Relaxed structures: InGa2AlO6

Biaxial strain was applied to InGa2AlO6 in the (0001) plane. Positive strain is tensile. The atoms and the rest of the lattice relaxed, so that the only stress is the imposed one.

InGa2AlO6 (R3), -1.5% biaxial strain in the (0001) plane, relaxed in PBEsol (VASP):
{"group": "R3", "cell": {"a": 5.003, "c": 13.799}, "sites": [["Al", "3a", 0, 0, 0.6517], ["Ga", "3a", 0, 0, 0.3501], ["Ga", "3a", 0, 0, 0.8595], ["In", "3a", 0, 0, 0.1389], ["O", "9b", 0.0074, 0.3233, 0.2538], ["O", "9b", 0.062, 0.6956, 0.4128]]}

InGa2AlO6 (R3), -3% biaxial strain in the (0001) plane, relaxed in PBEsol (VASP):
{"group": "R3", "cell": {"a": 4.926, "c": 13.967}, "sites": [["Al", "3a", 0, 0, 0.3474], ["Ga", "3a", 0, 0, 0.1414], ["Ga", "3a", 0, 0, 0.6514], ["In", "3a", 0, 0, 0.86], ["O", "9b", 0.0171, 0.3424, 0.4127], ["O", "9b", 0.03, 0.7285, 0.2539]]}

InGa2AlO6 (R3), -4.5% biaxial strain in the (0001) plane, relaxed in PBEsol (VASP):
{"group": "R3", "cell": {"a": 4.85, "c": 14.14}, "sites": [["Al", "3a", 0, 0, 0.3465], ["Ga", "3a", 0, 0, 0.1424], ["Ga", "3a", 0, 0, 0.653], ["In", "3a", 0, 0, 0.8588], ["O", "9b", 0.0165, 0.3412, 0.4125], ["O", "9b", 0.0305, 0.6357, 0.9206]]}

InGa2AlO6 (R3), -4.5% biaxial strain in the (0001) plane, other dimensions held, relaxed in PBEsol (VASP):
{"group": "R3", "cell": {"a": 4.85, "c": 13.639}, "sites": [["Al", "3a", 0, 0, 0.3478], ["Ga", "3a", 0, 0, 0.1418], ["Ga", "3a", 0, 0, 0.6522], ["In", "3a", 0, 0, 0.8614], ["O", "9b", 0.0168, 0.3418, 0.4126], ["O", "9b", 0.031, 0.6336, 0.9197]]}
